Relaxed structures: Hf2ZrC2

In Hf2ZrC2, every Zr atom was replaced by Ti, Nb or Ta. Each began in the structure of Hf2ZrC2, and the atoms and the lattice relaxed within its symmetry.

Hf2ZrC2 (R-3m), relaxed in LDA (Quantum ESPRESSO):
{"group": "R-3m", "cell": {"a": 3.259, "c": 23.642}, "sites": [["C", "6c", 0, 0, 0.3926], ["Hf", "6c", 0, 0, 0.2251], ["Zr", "3a", 0, 0, 0]]}

Hf2ZrC2 (R-3m), relaxed in r2SCAN-L (VASP):
{"group": "R-3m", "cell": {"a": 3.306, "c": 24.008}, "sites": [["C", "6c", 0, 0, 0.3926], ["Hf", "6c", 0, 0, 0.2251], ["Zr", "3a", 0, 0, 0]]}

Hf2ZrC2 (R-3m), relaxed in optB88-vdW (CP2K):
{"group": "R-3m", "cell": {"a": 3.315, "c": 24.057}, "sites": [["C", "6c", 0, 0, 0.3931], ["Hf", "6c", 0, 0, 0.2252], ["Zr", "3a", 0, 0, 0]]}

Hf2TiC2 (R-3m), relaxed in LDA (Quantum ESPRESSO):
{"group": "R-3m", "cell": {"a": 3.168, "c": 22.903}, "sites": [["C", "6c", 0, 0, 0.3871], ["Hf", "6c", 0, 0, 0.2273], ["Ti", "3a", 0, 0, 0]]}

Hf2TiC2 (R-3m), relaxed in r2SCAN (our DFT code):
{"group": "R-3m", "cell": {"a": 3.217, "c": 23.274}, "sites": [["C", "6c", 0, 0, 0.3874], ["Hf", "6c", 0, 0, 0.2275], ["Ti", "3a", 0, 0, 0]]}

Hf2TiC2 (R-3m), relaxed in r2SCAN-L (VASP):
{"group": "R-3m", "cell": {"a": 3.217, "c": 23.248}, "sites": [["C", "6c", 0, 0, 0.3874], ["Hf", "6c", 0, 0, 0.227], ["Ti", "3a", 0, 0, 0]]}

Hf2TiC2 (R-3m), relaxed in HSEsol (our DFT code):
{"group": "R-3m", "cell": {"a": 3.189, "c": 23.136}, "sites": [["C", "6c", 0, 0, 0.3867], ["Hf", "6c", 0, 0, 0.228], ["Ti", "3a", 0, 0, 0]]}

Hf2TiC2 (R-3m), relaxed in HSE06 (our DFT code):
{"group": "R-3m", "cell": {"a": 3.211, "c": 23.3}, "sites": [["C", "6c", 0, 0, 0.3867], ["Hf", "6c", 0, 0, 0.2282], ["Ti", "3a", 0, 0, 0]]}

Hf2TiC2 (R-3m), relaxed in optB88-vdW (CP2K):
{"group": "R-3m", "cell": {"a": 3.223, "c": 23.273}, "sites": [["C", "6c", 0, 0, 0.3876], ["Hf", "6c", 0, 0, 0.2273], ["Ti", "3a", 0, 0, 0]]}

Hf2NbC2 (R-3m), relaxed in r2SCAN (our DFT code):
{"group": "R-3m", "cell": {"a": 3.246, "c": 23.369}, "sites": [["C", "6c", 0, 0, 0.3893], ["Hf", "6c", 0, 0, 0.2256], ["Nb", "3a", 0, 0, 0]]}

Hf2NbC2 (R-3m), relaxed in r2SCAN-L (VASP):
{"group": "R-3m", "cell": {"a": 3.244, "c": 23.369}, "sites": [["C", "6c", 0, 0, 0.3893], ["Hf", "6c", 0, 0, 0.2252], ["Nb", "3a", 0, 0, 0]]}

Hf2NbC2 (R-3m), relaxed in HSEsol (our DFT code):
{"group": "R-3m", "cell": {"a": 3.227, "c": 23.161}, "sites": [["C", "6c", 0, 0, 0.3887], ["Hf", "6c", 0, 0, 0.2265], ["Nb", "3a", 0, 0, 0]]}

Hf2NbC2 (R-3m), relaxed in HSE06 (our DFT code):
{"group": "R-3m", "cell": {"a": 3.248, "c": 23.313}, "sites": [["C", "6c", 0, 0, 0.3886], ["Hf", "6c", 0, 0, 0.2267], ["Nb", "3a", 0, 0, 0]]}

Hf2NbC2 (R-3m), relaxed in optB88-vdW (CP2K):
{"group": "R-3m", "cell": {"a": 3.255, "c": 23.425}, "sites": [["C", "6c", 0, 0, 0.3898], ["Hf", "6c", 0, 0, 0.2255], ["Nb", "3a", 0, 0, 0]]}

Hf2TaC2 (R-3m), relaxed in r2SCAN-L (VASP):
{"group": "R-3m", "cell": {"a": 3.233, "c": 23.349}, "sites": [["C", "6c", 0, 0, 0.3885], ["Hf", "6c", 0, 0, 0.2246], ["Ta", "3a", 0, 0, 0]]}

Hf2TaC2 (R-3m), relaxed in HSEsol (our DFT code):
{"group": "R-3m", "cell": {"a": 3.215, "c": 23.173}, "sites": [["C", "6c", 0, 0, 0.3882], ["Hf", "6c", 0, 0, 0.2256], ["Ta", "3a", 0, 0, 0]]}

Hf2TaC2 (R-3m), relaxed in HSE06 (our DFT code):
{"group": "R-3m", "cell": {"a": 3.237, "c": 23.312}, "sites": [["C", "6c", 0, 0, 0.3881], ["Hf", "6c", 0, 0, 0.2258], ["Ta", "3a", 0, 0, 0]]}

Hf2TaC2 (R-3m), relaxed in optB88-vdW (CP2K):
{"group": "R-3m", "cell": {"a": 3.235, "c": 23.373}, "sites": [["C", "6c", 0, 0, 0.3885], ["Hf", "6c", 0, 0, 0.225], ["Ta", "3a", 0, 0, 0]]}

Hf2TaC2 (R-3m), held on the lattice of Hf2ZrC2, relaxed in PBEsol (our DFT code):
{"group": "R-3m", "cell": {"a": 3.282, "c": 23.823}, "sites": [["C", "6c", 0, 0, 0.3877], ["Hf", "6c", 0, 0, 0.228], ["Ta", "3a", 0, 0, 0]]}

Hf2TaC2 (R-3m), held on the lattice of Hf2ZrC2, relaxed in r2SCAN (our DFT code):
{"group": "R-3m", "cell": {"a": 3.308, "c": 24.045}, "sites": [["C", "6c", 0, 0, 0.3876], ["Hf", "6c", 0, 0, 0.2281], ["Ta", "3a", 0, 0, 0]]}

Hf2TaC2 (R-3m), held on the lattice of Hf2ZrC2, relaxed in r2SCAN-L (VASP):
{"group": "R-3m", "cell": {"a": 3.306, "c": 24.007}, "sites": [["C", "6c", 0, 0, 0.3879], ["Hf", "6c", 0, 0, 0.2273], ["Ta", "3a", 0, 0, 0]]}

Hf2TaC2 (R-3m), held on the lattice of Hf2ZrC2, relaxed in HSEsol (our DFT code):
{"group": "R-3m", "cell": {"a": 3.282, "c": 23.922}, "sites": [["C", "6c", 0, 0, 0.3874], ["Hf", "6c", 0, 0, 0.2287], ["Ta", "3a", 0, 0, 0]]}

Hf2TaC2 (R-3m), held on the lattice of Hf2ZrC2, relaxed in HSE06 (our DFT code):
{"group": "R-3m", "cell": {"a": 3.304, "c": 24.089}, "sites": [["C", "6c", 0, 0, 0.3873], ["Hf", "6c", 0, 0, 0.2287], ["Ta", "3a", 0, 0, 0]]}

Hf2TaC2 (R-3m), held on the lattice of Hf2ZrC2, relaxed in optB88-vdW (CP2K):
{"group": "R-3m", "cell": {"a": 3.315, "c": 24.053}, "sites": [["C", "6c", 0, 0, 0.3878], ["Hf", "6c", 0, 0, 0.2279], ["Ta", "3a", 0, 0, 0]]}
